Computed properties of TaRe2 (I4/mmm)

This crystal was built from TaW2 (I4/mmm; itself made from W by substitution) by replacing W by Re.

How was it computed?
We optimised the atoms and lattice with plane-wave PBEsol in VASP, keeping the symmetry. We then ran rSCAN (GPAW) on the result. For comparison we relaxed it with the machine-learned potential PET-OMat-S and LDA (GPAW).

Computing times, on virtual CPUs of a shared server
Method | k-points | One run
PBEsol (VASP) | 12×12×12 | not given
LDA (GPAW) | 12×12×12 | 2.4 min on 2 CPUs
rSCAN (GPAW) | 12×12×12 | 4.5 min on 4 CPUs
PET-OMat-S | n/a | under 1 s on 1 CPU
One run is the wall time to compute the 3-atom cell from scratch, at fixed geometry with those k-points, plus any analysis of its bands, orbitals and charges, which differs between methods.

The density of states is a broadened average over interpolated bands, and can be 20% or more from the value at the Fermi level itself. The Fermi velocity is from interpolated bands, which at times puts it 10 to 20% too low.

Where are the atoms?
The crystal is tetragonal (I4/mmm). Its primitive cell in JSON:
{"lattice_angstrom": [[0.0, -3.1502, 0.0], [-3.1502, 0.0, 0.0], [1.5751, -1.5751, -4.699]], "species": ["Ta", "Re", "Re"], "fractional": [[0.5, 0.5, 0.0], [0.8343, 0.1657, 0.3314], [0.1657, 0.8343, 0.6686]]}

What is known of its stability?
At 0 K, PBEsol finds no imaginary vibration at the zone centre.

What does the calculation predict?
Property | PBEsol | PET-OMat-S | rSCAN | LDA
Formation energy (eV/atom) | −0.087 | −0.102 | n/a | −0.064
Volume per atom (Å³) | 15.54 | 16.04 | n/a | 15.21
Bulk modulus (GPa) | 331 | 290 | n/a | n/a
Density of states at E_F (states/eV per atom) | 0.67 | n/a | 0.61 | 0.67
Shear modulus (GPa) | 145 | 134 | n/a | n/a
Debye temperature from elasticity (K) | 361 | 349 | n/a | n/a
Highest phonon at Γ (cm⁻¹) | 200 | 194 | n/a | n/a
Mean Fermi velocity (10⁵ m/s) | 6.4 | n/a | 6.7 | 6.6

It has no band gap in PBEsol, and the states at the Fermi level are mainly Re d and Ta d.